Computed properties of Ga10AlInP10As2 (P1)

Ga10AlInP10As2 was derived from Ga5AlP5As (Cm; itself made from GaP by substitution) by replacing 50% of the Al by In in an ordered pattern.

How was it computed?
PBEsol: plane-wave DFT (our DFT code), gave the structure
HSE06@PBE: hybrid DFT (GPAW), at the PBEsol geometry

Computing times, on virtual CPUs of a shared Intel Xeon (Granite Rapids) server
Method | k-points | One run
PBEsol (our DFT code) | 3×3×2 | 2.9 min on 2 CPUs
r2SCAN (our DFT code) | 3×3×2 | 2.1 min on 1 CPU
HSE06@PBE (GPAW) | 2×2×1 | not given
One run is the wall time to compute the 24-atom cell from scratch, at fixed geometry with those k-points, plus any analysis of its bands, orbitals and charges, which differs between methods.

The formation energy's elemental references include orthorhombic P.

Where are the atoms?
Triclinic, P1 (No. 1), with a = 7.766 Å, b = 7.874 Å, c = 10.277 Å, α = 68.0°, β = 79.1°, γ = 60.5°
In (0.749, 0.314, 0.3772)
Al (0.257, 0.297, 0.3789)
P (0.759, 0.163, 0.6421), (0.257, 0.170, 0.6298), (0.743, 0.830, 0.3725), (0.241, 0.829, 0.3729), (0.920, 0.183, 0.9600), (0.417, 0.186, 0.9551), (0.411, 0.826, 0.7041), (0.913, 0.821, 0.7067), (0.101, 0.169, 0.2902), (0.585, 0.171, 0.2883)
Ga (0.572, 0.709, 0.2942), (0.082, 0.686, 0.2994), (0.747, 0.694, 0.6226), (0.248, 0.694, 0.6223), (0.919, 0.308, 0.7106), (0.417, 0.309, 0.7073), (0.417, 0.688, 0.9529), (0.919, 0.685, 0.9549), (0.088, 0.307, 0.0416), (0.585, 0.309, 0.0381)
As (0.577, 0.827, 0.0377), (0.078, 0.824, 0.0407)

What is known of its stability?
At 0 K, PBEsol finds no imaginary vibration at the zone centre.

What does the calculation predict?
Band gap (eV): PBEsol gives 0.47, HSE06@PBE gives 1.19
Formation energy (eV/atom): PBEsol gives −0.235
Volume per atom (Å³): PBEsol gives 21.12
Bulk modulus (GPa): PBEsol gives 74

In PBEsol the gap is indirect; the valence edge is mainly P p and As p. The tight-binding model GFN1-xTB disagrees on the volume per atom, giving 23.73 Å³.